Relaxed structures: Sr2Ir2GaGe

In Sr2Ir2GaGe, one Ge atom in 4 was replaced by Zn or In. All runs used one cell of 24 atoms, in which the atoms and the lattice relaxed.

Sr2Ir2GaGe (P4mm), relaxed in r2SCAN+SOC:
{"group": "P4mm", "cell": {"a": 4.295, "c": 7.583}, "sites": [["Ga", "1a", 0, 0, 0.493], ["Ge", "1b", 0.5, 0.5, 0.1492], ["Ir", "2c", 0, 0.5, 0.3158], ["Sr", "1a", 0, 0, 0.0058], ["Sr", "1b", 0.5, 0.5, 0.6333]]}

Sr2Ir2GaGe (P4mm), relaxed in HSE06:
{"group": "P4mm", "cell": {"a": 4.291, "c": 7.655}, "sites": [["Ga", "1a", 0, 0, 0.4886], ["Ge", "1b", 0.5, 0.5, 0.1538], ["Ir", "2c", 0, 0.5, 0.3154], ["Sr", "1a", 0, 0, 0.0069], ["Sr", "1b", 0.5, 0.5, 0.6327]]}

Sr2Ir2GaGe (P4mm), relaxed in HSE03:
{"group": "P4mm", "cell": {"a": 4.293, "c": 7.661}, "sites": [["Ga", "1a", 0, 0, 0.4888], ["Ge", "1b", 0.5, 0.5, 0.1536], ["Ir", "2c", 0, 0.5, 0.3154], ["Sr", "1a", 0, 0, 0.0069], ["Sr", "1b", 0.5, 0.5, 0.6326]]}

Zn substituting for Ge in Sr2Ir2GaGe (P4mm), 1 in 4, relaxed in r2SCAN:
{"group": "I4mm", "cell": {"a": 8.655, "c": 15.091}, "sites": [["Ga", "8c", 0.2492, 0.2492, 0.0053], ["Ge", "2a", 0, 0, 0.1774], ["Ge", "4b", 0, 0.5, 0.1705], ["Ir", "8d", 0, 0.247, 0.0927], ["Ir", "8d", 0, 0.2496, 0.5901], ["Sr", "2a", 0, 0, 0.4351], ["Sr", "2a", 0, 0, 0.9333], ["Sr", "4b", 0, 0.5, 0.4364], ["Sr", "8c", 0.2474, 0.2474, 0.7451], ["Zn", "2a", 0, 0, 0.6816]]}

Zn substituting for Ge in Sr2Ir2GaGe (P4mm), 1 in 4, relaxed in PBEsol:
{"group": "I4mm", "cell": {"a": 8.576, "c": 14.914}, "sites": [["Ga", "8c", 0.2493, 0.2493, 0.0031], ["Ge", "2a", 0, 0, 0.1796], ["Ge", "4b", 0, 0.5, 0.1723], ["Ir", "8d", 0, 0.2469, 0.0925], ["Ir", "8d", 0, 0.2484, 0.5904], ["Sr", "2a", 0, 0, 0.4335], ["Sr", "2a", 0, 0, 0.9317], ["Sr", "4b", 0, 0.5, 0.4352], ["Sr", "8c", 0.2478, 0.2478, 0.7465], ["Zn", "2a", 0, 0, 0.6844]]}

Zn substituting for Ge in Sr2Ir2GaGe (P4mm), 1 in 4, relaxed in r2SCAN+SOC:
{"group": "I4mm", "cell": {"a": 8.641, "c": 15.133}, "sites": [["Ga", "8c", 0.2494, 0.2494, 0.0051], ["Ge", "2a", 0, 0, 0.1773], ["Ge", "4b", 0, 0.5, 0.1709], ["Ir", "8d", 0, 0.2471, 0.0926], ["Ir", "8d", 0, 0.2494, 0.5903], ["Sr", "2a", 0, 0, 0.4351], ["Sr", "2a", 0, 0, 0.9332], ["Sr", "4b", 0, 0.5, 0.4364], ["Sr", "8c", 0.2476, 0.2476, 0.7451], ["Zn", "2a", 0, 0, 0.682]]}

Zn substituting for Ge in Sr2Ir2GaGe (P4mm), 1 in 4, relaxed in HSE06:
{"group": "I4mm", "cell": {"a": 8.653, "c": 15.246}, "sites": [["Ga", "8c", 0.2492, 0.2492, 0.0074], ["Ge", "2a", 0, 0, 0.1746], ["Ge", "4b", 0, 0.5, 0.169], ["Ir", "8d", 0, 0.2475, 0.0928], ["Ir", "8d", 0, 0.2512, 0.5901], ["Sr", "2a", 0, 0, 0.4367], ["Sr", "2a", 0, 0, 0.934], ["Sr", "4b", 0, 0.5, 0.4365], ["Sr", "8c", 0.2482, 0.2482, 0.7445], ["Zn", "2a", 0, 0, 0.6788]]}

In substituting for Ge in Sr2Ir2GaGe (P4mm), 1 in 4, relaxed in r2SCAN:
{"group": "I4mm", "cell": {"a": 8.691, "c": 15.147}, "sites": [["Ga", "8c", 0.2492, 0.2492, 0.505], ["Ge", "2a", 0, 0, 0.1702], ["Ge", "4b", 0, 0.5, 0.1734], ["In", "2a", 0, 0, 0.6924], ["Ir", "8d", 0, 0.2502, 0.0906], ["Ir", "8d", 0, 0.2555, 0.5901], ["Sr", "2a", 0, 0, 0.4384], ["Sr", "2a", 0, 0, 0.9339], ["Sr", "4b", 0, 0.5, 0.4336], ["Sr", "8c", 0.2439, 0.2439, 0.2456]]}

In substituting for Ge in Sr2Ir2GaGe (P4mm), 1 in 4, relaxed in PBEsol:
{"group": "I4mm", "cell": {"a": 8.61, "c": 14.969}, "sites": [["Ga", "8c", 0.2493, 0.2493, 0.5029], ["Ge", "2a", 0, 0, 0.1723], ["Ge", "4b", 0, 0.5, 0.1752], ["In", "2a", 0, 0, 0.6948], ["Ir", "8d", 0, 0.2503, 0.0905], ["Ir", "8d", 0, 0.2545, 0.59], ["Sr", "2a", 0, 0, 0.4368], ["Sr", "2a", 0, 0, 0.9331], ["Sr", "4b", 0, 0.5, 0.4323], ["Sr", "8c", 0.2439, 0.2439, 0.247]]}

In substituting for Ge in Sr2Ir2GaGe (P4mm), 1 in 4, relaxed in r2SCAN+SOC:
{"group": "I4mm", "cell": {"a": 8.68, "c": 15.165}, "sites": [["Ga", "8c", 0.2492, 0.2492, 0.5047], ["Ge", "2a", 0, 0, 0.1705], ["Ge", "4b", 0, 0.5, 0.1737], ["In", "2a", 0, 0, 0.6928], ["Ir", "8d", 0, 0.2503, 0.0905], ["Ir", "8d", 0, 0.2552, 0.5902], ["Sr", "2a", 0, 0, 0.4383], ["Sr", "2a", 0, 0, 0.9339], ["Sr", "4b", 0, 0.5, 0.4335], ["Sr", "8c", 0.2439, 0.2439, 0.2456]]}

In substituting for Ge in Sr2Ir2GaGe (P4mm), 1 in 4, relaxed in HSE06:
{"group": "I4mm", "cell": {"a": 8.679, "c": 15.286}, "sites": [["Ga", "8c", 0.2491, 0.2491, 0.5071], ["Ge", "2a", 0, 0, 0.1677], ["Ge", "4b", 0, 0.5, 0.1716], ["In", "2a", 0, 0, 0.6905], ["Ir", "8d", 0, 0.2504, 0.0906], ["Ir", "8d", 0, 0.2559, 0.5903], ["Sr", "2a", 0, 0, 0.4393], ["Sr", "2a", 0, 0, 0.9337], ["Sr", "4b", 0, 0.5, 0.4338], ["Sr", "8c", 0.2434, 0.2434, 0.2451]]}

In substituting for Ge in Sr2Ir2GaGe (P4mm), 1 in 4, relaxed in HSE03:
{"group": "I4mm", "cell": {"a": 8.686, "c": 15.293}, "sites": [["Ga", "8c", 0.2491, 0.2491, 0.5069], ["Ge", "2a", 0, 0, 0.1678], ["Ge", "4b", 0, 0.5, 0.1717], ["In", "2a", 0, 0, 0.6907], ["Ir", "8d", 0, 0.2504, 0.0906], ["Ir", "8d", 0, 0.2558, 0.5903], ["Sr", "2a", 0, 0, 0.4392], ["Sr", "2a", 0, 0, 0.9337], ["Sr", "4b", 0, 0.5, 0.4338], ["Sr", "8c", 0.2434, 0.2434, 0.2451]]}
